Crystal record: PbTa2O6 (P4/mmm)

This crystal was built from SrTa2O6 (P4/mmm) by replacing Sr by Pb.

How was it computed?
We optimised the atoms and lattice with plane-wave HSE06 in VASP, keeping the symmetry. For comparison we relaxed it with r2SCAN (VASP) and the machine-learned potential MACE-MPA-0.

Computing times, on virtual CPUs of a shared Intel Xeon server
Method | k-points | One run
HSE06 (VASP) | 3×3×2 | 6.1 min on 8 CPUs
r2SCAN (VASP) | 6×6×3 | 4.3 min on 1 CPU
revTPSS (VASP) | 6×6×3 | 2.8 min on 2 CPUs
HLE17 (VASP) | 6×6×3 | 6.6 min on 1 CPU
r2SCAN0 (VASP) | 4×4×2 | 5.6 min on 16 CPUs
HSE06+BSE (VASP) | 7×7×4 | 21 min on 16 CPUs
MACE-MPA-0 | n/a | under 1 s on 1 CPU
One run is the wall time to compute the 9-atom cell from scratch, at fixed geometry with those k-points, plus any analysis of its bands, orbitals and charges, which differs between methods. Semilocal runs correct the energies, forces and stresses of HSE06 (VASP) for a coarse k-mesh, and a single run's time leaves them out. The time of a method with +BSE in its name includes its semilocal bands and screening, but not the run whose gap it borrows.

Spin-orbit coupling is left out of the properties listed below, though the crystal holds Pb. The HSE06 k-mesh is coarse, which can put its gap about 0.1 eV off.

What does the calculation predict?
Property | HSE06 | r2SCAN | MACE-MPA-0
Band gap (eV) | 3.36 | 2.62 | n/a
Formation energy (eV/atom) | −2.606 | −2.764 | −2.685
Volume per atom (Å³) | 13.79 | 13.91 | 14.30
Bulk modulus (GPa) | 225 | 220 | 194
Shear modulus (GPa) | 99 | 96 | 83
Debye temperature from elasticity (K) | 464 | 456 | 428

In HSE06 the gap is indirect; the conduction edge is mainly Ta d. r2SCAN0 typically makes a semiconductor's gap 0.7 eV too wide. The hybrid r2SCAN0 in the program VASP disagrees on the band gap, giving 4.41 eV. Excitons were added by the Bethe-Salpeter equation (HSE06+BSE, in VASP), on r2SCAN bands moved rigidly to the gap of HSE06. The equation's k-mesh and limited bands can put its refractive index 5% off, or 10% near the absorption edge. HSE06's gap is often 1 to 3 eV too narrow in a wide-gap crystal, and about 1 eV in a thin film, which puts the excitons too low by as much, and an index up to 15% too high. In HSE06+BSE, the mean refractive index at 589 nm is 2.51.

What is known of its stability?
At 0 K, PBEsol in the program VASP finds it unstable, with imaginary vibration at the zone centre (down to 31i cm⁻¹), though local-orbital optB88-vdW in the program SIESTA finds no imaginary vibration at the zone centre.

Where are the atoms?
The crystal is tetragonal (P4/mmm). Its primitive cell in extended XYZ format, in Å:
9
Lattice="-3.9405 0 0 0 -3.9405 0 0 0 7.9945" pbc="T T T"
O -1.97 -1.97 0
O -1.97 -1.97 3.997
O 0 -1.97 1.91
O 0 -1.97 6.084
O -1.97 0 1.91
O -1.97 0 6.084
Pb 0 0 0
Ta -1.97 -1.97 2.095
Ta -1.97 -1.97 5.9